CuMnVF6 (P42nm)

This crystal was derived from LiMnVF6 (P42nm) by replacing Li by Cu.

Method
The geometry is from r2SCAN (VASP, 520 eV cutoff) under symmetry constraints. Single-point runs followed with the hybrid HSE06 (VASP). Values from PBEsol (Quantum ESPRESSO) follow a separate relaxation.

Computing times, on virtual CPUs of a shared Intel Xeon server
Method | k-points | One run
r2SCAN (VASP) | 6×6×3 | not given
PBEsol (Quantum ESPRESSO) | 6×6×3 | 2.2 min on 16 CPUs
MS2 (VASP) | 6×6×3 | not given
HSE06 (VASP) | 4×4×2 | not given
One run is the wall time to compute the 18-atom cell from scratch, at fixed geometry with those k-points, plus any analysis of its bands, orbitals and charges, which differs between methods.

The formation energy's elemental references include antiferromagnetic fcc Mn. Bulk CuMnVF6 was computed with parallel spins. At its relaxed geometry under PBEsol, one antiparallel start ends within 15 meV per magnetic atom, so the true order is left open.

Structure
The crystal is tetragonal (P42nm). Its primitive cell in extended XYZ format, in Å:
18
Lattice="0 -3.3877 3.3877 0 3.3877 3.3877 -9.7431 0 0" pbc="T T T"
Cu -8.096 0 3.388
Cu -3.224 0 0
F -5.014 2.069 3.388
F -5.014 -2.069 3.388
F -0.142 0 4.706
F -0.142 0 2.069
F -8.024 2.1 3.388
F -8.024 -2.1 3.388
F -3.152 0 4.676
F -3.152 0 2.1
F -1.571 -1.949 3.388
F -1.571 1.949 3.388
F -6.442 0 1.949
F -6.442 0 4.826
V -1.624 0 3.388
V -6.496 0 0
Mn -4.869 0 3.388
Mn -9.741 0 0

Properties
Band gap (eV): r2SCAN gives 0.08, HSE06 gives 1.20, PBEsol gives 0.00
Formation energy (eV/atom): r2SCAN gives −2.660, PBEsol gives −2.179
Spin moment per atom (μB): r2SCAN gives 0.80, HSE06 gives 0.78, PBEsol gives 0.78
Volume per atom (Å³): r2SCAN gives 12.42, PBEsol gives 12.19

The r2SCAN gap is so narrow that the bands may be crossed or inverted.

Stability
At 0 K, the machine-learned potential MACE-MPA-0 finds it unstable against strain.